Relaxed structures: TaW3Se6Te2

In TaW3Se6Te2, one Te atom in 6 (next to 3 Ta) was replaced by As or Sb. All runs used one cell of 36 atoms, in which the atoms and the lattice relaxed.

As substituting for Te (next to 3 Ta) in TaW3Se6Te2 (P3m1), 1 in 6, relaxed in r2SCAN+D3(BJ):
{"group": "P31m", "cell": {"a": 5.846, "c": 26.612}, "sites": [["As", "1a", 0, 0, 0.4368], ["Se", "1a", 0, 0, 0.3071], ["Se", "1a", 0, 0, 0.81], ["Se", "1a", 0, 0, 0.933], ["Se", "2b", "1/3", "2/3", 0.3093], ["Se", "2b", "1/3", "2/3", 0.81], ["Se", "2b", "1/3", "2/3", 0.933], ["Se", "3c", 0, 0.3323, 0.5667], ["Se", "3c", 0, 0.3336, 0.1905], ["Se", "3c", 0, 0.3336, 0.6897], ["Ta", "3c", 0, 0.3271, 0.3712], ["Te", "2b", "1/3", "2/3", 0.4446], ["Te", "3c", 0, 0.3332, 0.0591], ["W", "1a", 0, 0, 0.1296], ["W", "1a", 0, 0, 0.6284], ["W", "2b", "1/3", "2/3", 0.1295], ["W", "2b", "1/3", "2/3", 0.6282], ["W", "3c", 0, 0.3333, 0.8715]]}

As substituting for Te (next to 3 Ta) in TaW3Se6Te2 (P3m1), 1 in 6, relaxed in rVV10:
{"group": "P31m", "cell": {"a": 5.936, "c": 26.865}, "sites": [["As", "1a", 0, 0, 0.4385], ["Se", "1a", 0, 0, 0.3063], ["Se", "1a", 0, 0, 0.8091], ["Se", "1a", 0, 0, 0.9335], ["Se", "2b", "1/3", "2/3", 0.3084], ["Se", "2b", "1/3", "2/3", 0.8092], ["Se", "2b", "1/3", "2/3", 0.9335], ["Se", "3c", 0, 0.3323, 0.5665], ["Se", "3c", 0, 0.3336, 0.1908], ["Se", "3c", 0, 0.3336, 0.6909], ["Ta", "3c", 0, 0.3269, 0.371], ["Te", "2b", "1/3", "2/3", 0.4453], ["Te", "3c", 0, 0.3333, 0.0581], ["W", "1a", 0, 0, 0.1293], ["W", "1a", 0, 0, 0.6289], ["W", "2b", "1/3", "2/3", 0.1292], ["W", "2b", "1/3", "2/3", 0.6287], ["W", "3c", 0, 0.3333, 0.8713]]}

As substituting for Te (next to 3 Ta) in TaW3Se6Te2 (P3m1), 1 in 6, relaxed in HSE06+D3(BJ):
{"group": "P31m", "cell": {"a": 5.718, "c": 25.525}, "sites": [["As", "1a", 0, 0, 0.4441], ["Se", "1a", 0, 0, 0.3036], ["Se", "1a", 0, 0, 0.8075], ["Se", "1a", 0, 0, 0.9364], ["Se", "2b", "1/3", "2/3", 0.306], ["Se", "2b", "1/3", "2/3", 0.8075], ["Se", "2b", "1/3", "2/3", 0.9364], ["Se", "3c", 0, 0.332, 0.5638], ["Se", "3c", 0, 0.3336, 0.1927], ["Se", "3c", 0, 0.3337, 0.6927], ["Ta", "3c", 0, 0.3233, 0.3709], ["Te", "2b", "1/3", "2/3", 0.4475], ["Te", "3c", 0, 0.3333, 0.0552], ["W", "1a", 0, 0, 0.1289], ["W", "1a", 0, 0, 0.6285], ["W", "2b", "1/3", "2/3", 0.1289], ["W", "2b", "1/3", "2/3", 0.6282], ["W", "3c", 0, 0.3333, 0.872]]}

Sb substituting for Te (next to 3 Ta) in TaW3Se6Te2 (P3m1), 1 in 6, relaxed in r2SCAN+D3(BJ):
{"group": "P31m", "cell": {"a": 5.8, "c": 26.97}, "sites": [["Sb", "1a", 0, 0, 0.5501], ["Se", "1a", 0, 0, 0.0666], ["Se", "1a", 0, 0, 0.1887], ["Se", "1a", 0, 0, 0.6969], ["Se", "2b", "1/3", "2/3", 0.0666], ["Se", "2b", "1/3", "2/3", 0.1887], ["Se", "2b", "1/3", "2/3", 0.6956], ["Se", "3c", 0, 0.6662, 0.4296], ["Se", "3c", 0, 0.6667, 0.8117], ["Se", "3c", 0, 0.6669, 0.3075], ["Ta", "3c", 0, 0.6736, 0.6341], ["Te", "2b", "1/3", "2/3", 0.558], ["Te", "3c", 0, 0.6667, 0.9421], ["W", "1a", 0, 0, 0.3687], ["W", "1a", 0, 0, 0.8721], ["W", "2b", "1/3", "2/3", 0.3685], ["W", "2b", "1/3", "2/3", 0.8721], ["W", "3c", 0, "2/3", 0.1277]]}

Sb substituting for Te (next to 3 Ta) in TaW3Se6Te2 (P3m1), 1 in 6, relaxed in rVV10:
{"group": "P31m", "cell": {"a": 5.898, "c": 27.213}, "sites": [["Sb", "1a", 0, 0, 0.5491], ["Se", "1a", 0, 0, 0.0663], ["Se", "1a", 0, 0, 0.1895], ["Se", "1a", 0, 0, 0.6976], ["Se", "2b", "1/3", "2/3", 0.0663], ["Se", "2b", "1/3", "2/3", 0.1896], ["Se", "2b", "1/3", "2/3", 0.6959], ["Se", "3c", 0, 0.6662, 0.43], ["Se", "3c", 0, 0.6666, 0.8113], ["Se", "3c", 0, 0.6669, 0.3066], ["Ta", "3c", 0, 0.6742, 0.6337], ["Te", "2b", "1/3", "2/3", 0.5574], ["Te", "3c", 0, 0.6667, 0.9429], ["W", "1a", 0, 0, 0.3684], ["W", "1a", 0, 0, 0.8724], ["W", "2b", "1/3", "2/3", 0.3682], ["W", "2b", "1/3", "2/3", 0.8724], ["W", "3c", 0, 0.6667, 0.1279]]}

Sb substituting for Te (next to 3 Ta) in TaW3Se6Te2 (P3m1), 1 in 6, relaxed in HSE06+D3(BJ):
{"group": "P31m", "cell": {"a": 5.67, "c": 25.861}, "sites": [["Sb", "1a", 0, 0, 0.5457], ["Se", "1a", 0, 0, 0.0632], ["Se", "1a", 0, 0, 0.1912], ["Se", "1a", 0, 0, 0.7], ["Se", "2b", "1/3", "2/3", 0.0632], ["Se", "2b", "1/3", "2/3", 0.1912], ["Se", "2b", "1/3", "2/3", 0.6994], ["Se", "3c", 0, 0.666, 0.4325], ["Se", "3c", 0, 0.6667, 0.8095], ["Se", "3c", 0, 0.667, 0.3045], ["Ta", "3c", 0, 0.6711, 0.6345], ["Te", "2b", "1/3", "2/3", 0.553], ["Te", "3c", 0, 0.6666, 0.946], ["W", "1a", 0, 0, 0.3686], ["W", "1a", 0, 0, 0.8728], ["W", "2b", "1/3", "2/3", 0.3684], ["W", "2b", "1/3", "2/3", 0.8728], ["W", "3c", 0, 0.6667, 0.1272]]}
